Trigonal SnGeIn2O5 from first principles

SnGeIn2O5 was modelled from CdGeGa2O5 (P3m1; itself made from Ge2Sb2Te5 by substitution) by replacing Ga by In, then replacing Cd by Mg, then replacing Mg by Sn.

How was it computed?
Structure relaxed by r2SCAN+rVV10 in the program VASP. Also run on that structure: the hybrid HSE06 (VASP). Relaxed separately: rev-vdW-DF2 (VASP).

Computing times, on virtual CPUs of a shared Intel Xeon server
Method | k-points | One run
r2SCAN+rVV10 (VASP) | 10×10×3 | not given
rev-vdW-DF2 (VASP) | 10×10×3 | not given
r2SCAN (GPAW) | 10×10×3 | 12 min on 8 CPUs
rMGGAC (VASP) | 10×10×3 | not given
HSE06 (VASP) | 10×10×4 | not given
RPA@r2SCAN (VASP) | n/a | not given
HSE06+BSE (VASP) | 12×12×3 | not given
One run is the wall time to compute the 9-atom cell from scratch, at fixed geometry with those k-points, plus any analysis of its bands, orbitals and charges, which differs between methods. HSE06 (VASP) takes its exact exchange from every second k-point along each axis. The time of a method with +BSE in its name includes its semilocal bands and screening, but not the run whose gap it borrows. The RPA's time for a cell covers about twenty starts of its program, on the primitive cell and several k-meshes, which count as one run.

A machine-learned potential finds that this structure, once disturbed, distorts and gains at least 204 meV per atom. Optical values are for the mean permittivity over polarisations, from direct transitions, broadened by 0.1 eV or more, and lack excitons, local fields and phonons. They have a k-mesh of their own (18×18×6), which can leave them a few per cent off. For HSE06 they come from the transitions of r2SCAN+rVV10, all moved by the difference between the direct gaps, which can jump by a few tenths of an eV where that gap changes its k-point or its bands. The onset of absorption is not the band gap. In tests on known crystals, it was typically 23% too low in PBEsol and 8% too low in r2SCAN, but 9% too high with the hybrid HSE06.

Where are the atoms?
The crystal is trigonal (P3m1). Its primitive cell in extended XYZ format, in Å:
9
Lattice="3.361 0 0 -1.6805 2.9107 0 0 0 12.7701" pbc="T T T"
O 0 0 0.18
O 1.68 0.97 9.757
O 0 1.94 2.907
O 0 1.94 7.559
O 1.68 0.97 5.107
In 0 0 8.311
In 0 0 4.358
Ge 1.68 0.97 1.543
Sn 0 1.94 11.357

What does the calculation predict?
Property | Method and value
Band gap (eV) | r2SCAN+rVV10 gives 0.36, HSE06 gives 0.87, rev-vdW-DF2 gives 0.18
Formation energy (eV/atom) | r2SCAN+rVV10 gives −1.253, rev-vdW-DF2 gives −1.250
Volume per atom (Å³) | r2SCAN+rVV10 gives 13.88, rev-vdW-DF2 gives 14.24
Onset of strong absorption (10 per μm), in eV | r2SCAN+rVV10 gives 1.13, HSE06 gives 1.62, rev-vdW-DF2 gives 1.16
Reflectance at 589 nm (%) | r2SCAN+rVV10 gives 25.9, HSE06 gives 25.0, rev-vdW-DF2 gives 30.2

In r2SCAN+rVV10 the gap is indirect; the valence edge is mainly O p and Sn s.

What is known of its stability?
The RPA's numerical error is about 5 meV per atom in a crystal with a clear gap and 15 in one without, or at times three times that, so it doesn't resolve smaller differences. In RPA@r2SCAN (VASP), at the r2SCAN+rVV10 geometry, this crystal's formation energy from the elements is −1.182 eV/atom.